Relaxed structures: MoAl5

The amount of W in MoAl5 was varied, by putting it in place of one Mo atom in cells of 48 and 24 atoms. In each cell the atoms and the lattice relaxed.

W substituting for Mo in MoAl5 (R-3c), 12.5% W, relaxed in PBE (VASP):
{"group": "R-3", "cell": {"a": 9.901, "c": 26.294}, "sites": [["Al", "6c", 0, 0, 0.1693], ["Al", "6c", 0, 0, 0.3308], ["Al", "18f", 0.0001, 0.4998, 0.1692], ["Al", "18f", 0.0001, 0.173, 0.75], ["Al", "18f", 0.0003, 0.5002, 0.6692], ["Al", "18f", 0.0006, 0.3272, 0.2499], ["Al", "18f", 0.0059, 0.1665, 0.4167], ["Al", "18f", 0.0062, 0.8394, 0.9165], ["Mo", "3b", 0, 0, 0.5], ["Mo", "9d", 0, 0.5, 0.5], ["Mo", "9e", 0, 0.5, 0], ["W", "3a", 0, 0, 0]]}

W substituting for Mo in MoAl5 (R-3c), 25% W, relaxed in PBE (VASP):
{"group": "R-3", "cell": {"a": 4.947, "c": 52.64}, "sites": [["Al", "6c", 0, 0, 0.0845], ["Al", "6c", 0, 0, 0.1655], ["Al", "6c", 0, 0, 0.3345], ["Al", "6c", 0, 0, 0.4154], ["Al", "18f", 0.0001, 0.3453, 0.375], ["Al", "18f", 0.0003, 0.6555, 0.1249], ["Mo", "3a", 0, 0, 0], ["Mo", "6c", 0, 0, 0.2499], ["W", "3b", 0, 0, 0.5]]}
